Relaxed structures: XeC2O4F2

Biaxial strain was applied to XeC2O4F2 in the (100) plane. Positive strain is tensile. The atoms and the rest of the lattice relaxed, so that the only stress is the imposed one.

XeC2O4F2 (C2/m), relaxed in r2SCAN+D3(BJ) (VASP):
{"group": "C2/m", "cell": {"a": 6.174, "b": 9.88, "c": 4.915, "beta": 90.3}, "sites": [["C", "4h", 0, 0.3136, 0.5], ["F", "4i", 0.194, 0, 0.3326], ["O", "8j", 0.0887, 0.3123, 0.2907], ["Xe", "2a", 0, 0, 0]]}

XeC2O4F2 (C2/m), -1.5% biaxial strain in the (100) plane, relaxed in rVV10 (our DFT code):
{"group": "C2/m", "cell": {"a": 6.363, "b": 9.887, "c": 4.742, "beta": 92.7}, "sites": [["C", "4h", 0, 0.3146, 0.5], ["F", "4i", 0.2005, 0, 0.6721], ["O", "8j", 0.0963, 0.3131, 0.717], ["Xe", "2a", 0, 0, 0]]}

XeC2O4F2 (C2/m), -1.5% biaxial strain in the (100) plane, relaxed in r2SCAN+D3(BJ) (VASP):
{"group": "C2/m", "cell": {"a": 6.281, "b": 9.734, "c": 4.837, "beta": 90.84}, "sites": [["C", "4h", 0, 0.315, 0.5], ["F", "4i", 0.1946, 0, 0.6708], ["O", "8j", 0.0919, 0.3138, 0.7115], ["Xe", "2a", 0, 0, 0]]}

XeC2O4F2 (C2/m), -1.5% biaxial strain in the (100) plane, relaxed in HSE06+D3(BJ) (our DFT code):
{"group": "C2/m", "cell": {"a": 6.456, "b": 10.231, "c": 4.91, "beta": 90.8}, "sites": [["C", "4h", 0, 0.3172, 0.5], ["F", "4i", 0.192, 0, 0.6872], ["O", "8j", 0.092, 0.3161, 0.7035], ["Xe", "2a", 0, 0, 0]]}

XeC2O4F2 (C2/m), -3% biaxial strain in the (100) plane, relaxed in rVV10 (our DFT code):
{"group": "C2/m", "cell": {"a": 6.484, "b": 9.736, "c": 4.67, "beta": 93.61}, "sites": [["C", "4h", 0, 0.3166, 0.5], ["F", "4i", 0.2001, 0, 0.6753], ["O", "8j", 0.0981, 0.3151, 0.7196], ["Xe", "2a", 0, 0, 0]]}

XeC2O4F2 (C2/m), -3% biaxial strain in the (100) plane, relaxed in r2SCAN+D3(BJ) (VASP):
{"group": "C2/m", "cell": {"a": 6.388, "b": 9.586, "c": 4.762, "beta": 91.92}, "sites": [["C", "4h", 0, 0.3168, 0.5], ["F", "4i", 0.1946, 0, 0.674], ["O", "8j", 0.0941, 0.3156, 0.7144], ["Xe", "2a", 0, 0, 0]]}

XeC2O4F2 (C2/m), -3% biaxial strain in the (100) plane, relaxed in HSE06+D3(BJ) (our DFT code):
{"group": "C2/m", "cell": {"a": 6.515, "b": 10.075, "c": 4.835, "beta": 91.57}, "sites": [["C", "4h", 0, 0.3178, 0.5], ["F", "4i", 0.1914, 0, 0.6869], ["O", "8j", 0.0919, 0.3167, 0.7077], ["Xe", "2a", 0, 0, 0]]}

XeC2O4F2 (C2/m), -4.5% biaxial strain in the (100) plane, relaxed in rVV10 (our DFT code):
{"group": "C2/m", "cell": {"a": 6.615, "b": 9.586, "c": 4.599, "beta": 94.48}, "sites": [["C", "4h", 0, 0.3188, 0.5], ["F", "4i", 0.1995, 0, 0.6789], ["O", "8j", 0.0999, 0.3174, 0.722], ["Xe", "2a", 0, 0, 0]]}

XeC2O4F2 (C2/m), -4.5% biaxial strain in the (100) plane, relaxed in r2SCAN+D3(BJ) (VASP):
{"group": "C2/m", "cell": {"a": 6.512, "b": 9.437, "c": 4.689, "beta": 92.96}, "sites": [["C", "4h", 0, 0.319, 0.5], ["F", "4i", 0.1946, 0, 0.6779], ["O", "8j", 0.0963, 0.3179, 0.717], ["Xe", "2a", 0, 0, 0]]}

XeC2O4F2 (C2/m), -4.5% biaxial strain in the (100) plane, relaxed in HSE06+D3(BJ) (our DFT code):
{"group": "C2/m", "cell": {"a": 6.603, "b": 9.92, "c": 4.76, "beta": 92.54}, "sites": [["C", "4h", 0, 0.3191, 0.5], ["F", "4i", 0.1913, 0, 0.6891], ["O", "8j", 0.0938, 0.318, 0.7107], ["Xe", "2a", 0, 0, 0]]}

XeC2O4F2 (C2/m), -4.5% biaxial strain in the (100) plane, other dimensions held, relaxed in rVV10 (our DFT code):
{"group": "C2/m", "cell": {"a": 6.257, "b": 9.586, "c": 4.599, "beta": 91.71}, "sites": [["C", "4h", 0, 0.3142, 0.5], ["F", "4i", 0.2049, 0, 0.6599], ["O", "8j", 0.0954, 0.3124, 0.7232], ["Xe", "2a", 0, 0, 0]]}

XeC2O4F2 (C2/m), -4.5% biaxial strain in the (100) plane, other dimensions held, relaxed in r2SCAN+D3(BJ) (VASP):
{"group": "C2/m", "cell": {"a": 6.173, "b": 9.437, "c": 4.692, "beta": 90.35}, "sites": [["C", "4h", 0, 0.315, 0.5], ["F", "4i", 0.1969, 0, 0.3446], ["O", "8j", 0.0891, 0.3135, 0.2814], ["Xe", "2a", 0, 0, 0]]}

XeC2O4F2 (C2/m), -4.5% biaxial strain in the (100) plane, other dimensions held, relaxed in HSE06+D3(BJ) (our DFT code):
{"group": "C2/m", "cell": {"a": 6.348, "b": 9.92, "c": 4.763, "beta": 90.08}, "sites": [["C", "4h", 0, 0.3161, 0.5], ["F", "4i", 0.1949, 0, 0.3263], ["O", "8j", 0.0892, 0.3148, 0.2889], ["Xe", "2a", 0, 0, 0]]}
